Relaxed structures: Pt2PbO4

The amount of N in Pt2PbO4 was varied, by putting it in place of one O atom (site 4 of 4) in cells of 28 and 14 atoms. In each cell the atoms and the lattice relaxed.

N substituting for O (site 4 of 4) in Pt2PbO4 (P-1), 6.25% N, relaxed in PBEsol:
28
Lattice="3.55 5.77 -0.0188 2.8066 -2.4803 -5.698 -4.7464 3.3366 -5.7223" pbc="T T T"
O 0.886 5.157 -10.54
N -1.253 3.477 -9.825
Pt -0.582 2.098 -8.59
O 1.205 2.99 -8.592
Pt 1.22 4.962 -8.577
O 1.214 6.931 -8.556
O 0.242 0.712 -7.268
O -1.389 3.442 -7.308
O 4.201 3.42 -7.288
O 1.517 4.779 -6.618
Pb -3.369 2.326 -6.497
Pb 2.203 2.324 -6.5
Pt -0.944 0.413 -5.71
Pt 4.519 0.401 -5.684
Pb -0.602 4.309 -4.942
Pb 5.001 4.297 -4.9
O 0.122 1.842 -4.832
O 2.975 3.206 -4.159
O 1.406 5.898 -4.163
O -2.581 3.208 -4.143
O 0.401 -0.318 -2.888
Pt 3.148 1.627 -2.899
Pt -2.358 1.671 -2.857
Pt 0.393 1.659 -2.868
Pt 2.179 4.547 -2.871
O 0.4 3.636 -2.848
O 2.92 3.193 -1.586
O 0.665 1.456 -0.898

N substituting for O (site 4 of 4) in Pt2PbO4 (P-1), 12.5% N, relaxed in PBEsol:
14
Lattice="5.5485 -0.0398 0.0036 -2.0171 5.7916 -0.0285 -0.7943 -3.313 5.723" pbc="T T T"
Pt 1.725 2.86 0.01
Pb 4.188 0.961 0.813
O 2.826 4.295 0.865
O 2.168 -0.118 1.559
N 0.698 2.62 1.591
Pt 1.354 1.238 2.826
O 3.142 2.115 2.814
Pt 0.344 4.104 2.801
Pt 3.137 4.089 2.83
O -0.406 0.308 2.879
O 2.14 -0.146 4.149
O 0.551 2.584 4.119
O -0.117 -1.874 4.821
Pb -1.437 1.465 4.921
